Monoclinic Li4Mn3AlO8 from first principles

The starting structure is that of Li4Cr3AlO8 (C2), with Cr replaced by Mn.

Method
VASP relaxed the atoms and the lattice in PBE+U, with PBE PAW potentials (Li_sv, O, Al, Mn_pv), a 520 eV cutoff, Gaussian smearing of 0.05 eV, U = 3.9 eV on Mn d and 5×5×5 k-points along the computed cell's own vectors. r2SCAN was run once at that geometry, with no U, from the same starting spins. The spins are collinear and spin–orbit coupling is left out, so no moment has an orbital part. An atom's moment is the part within a sphere round it, so the atoms' moments needn't add up to the cell's. In a test, such moments on V to Ni lay typically 0.2 to 0.4 μB from measured ordered moments. In a test, a search of spin orders like the one below ended with antiparallel spins for three in four known antiferromagnets, and with parallel ones for seven in eight ferromagnets.

Computing times, on virtual CPUs of a shared Intel Xeon server
Method | k-points | Work | Runs | Total CPU time
PBE+U (VASP) | 5×5×5 | 1 cell of 16 atoms, relaxed | 11 | 96 min
r2SCAN (VASP) | 5×5×5 | 1 cell of 16 atoms, fixed geometry | 1 | 29 min
A total includes any relaxation, mostly from another method's geometry, and further runs for band edges, spin states, other properties or references, whose cells and meshes can differ.

A machine-learned potential finds that the relaxed structure, once disturbed, distorts and gains about 26 meV per atom or more. The PBE+U formation energy is against the pure elements, each relaxed by the same method but with no U on Mn. It includes the fitted corrections of Wang et al. (2021) that the Materials Project uses: −0.687 eV for each O and −1.668 eV for each Mn. In a test on known compounds, such values lay typically 0.05 eV per atom from measured enthalpies, and over 0.18 in one case of ten. It doesn't show whether the crystal is stable against other compounds.

Structure
The crystal is monoclinic (C2). Its 16-atom cell in fractional coordinates:
a, b, c = 6.043, 6.043, 5.236 Å; α, β, γ = 110.1°, 110.1°, 57.2°
Li 0.5065 0.009 0.9852
Li 0.991 0.4935 0.0148
Li 0.7486 0.7377 0.5154
Li 0.2623 0.2514 0.4846
O 0.8816 0.9019 0.2302
O 0.0981 0.1184 0.7698
O 0.6339 0.6111 0.7351
O 0.3889 0.3661 0.2649
O 0.1437 0.6542 0.7491
O 0.6371 0.1316 0.7736
O 0.3458 0.8563 0.2509
O 0.8684 0.3629 0.2264
Al 0.9926 0.0074 0
Mn 0.7497 0.2503 0.5
Mn 0.5032 0.4968 0
Mn 0.2485 0.7515 0.5

Spin moments in μB, in the same order of atoms:
PBE+U: 0.00 0.00 0.00 0.00 0.05 0.05 0.11 0.11 −0.07 −0.06 −0.07 −0.06 0.01 −3.83 3.85 3.82
r2SCAN: 0.00 0.00 0.00 0.00 0.04 0.04 0.11 0.11 −0.03 −0.06 −0.03 −0.06 0.01 −3.69 3.73 3.69

Results
Property | Method and value
Net spin moment of the 16-atom cell | PBE+U gives 4.00 μB, r2SCAN gives 4.00 μB
Formation energy | PBE+U gives −2.350 eV/atom
Volume | PBE+U gives 9.24 Å³ per atom

In PBE+U the state given has antiparallel spins that don't cancel, and a gap at the computed k-points. Its spins started with sizes of 5 μB on Mn. The crystal was first relaxed from a start with parallel spins, and two other patterns of signs were then tried at that geometry. The lower lay 8 meV per atom of Mn below the first state, so it was relaxed in its turn and is the one given. The first had parallel spins, with a net moment of 12.00 μB for this cell. So small a difference leaves the true order open. The relaxation kept the symmetry of the atoms and their starting spins. Any distortions of under 0.02 Å were then averaged out.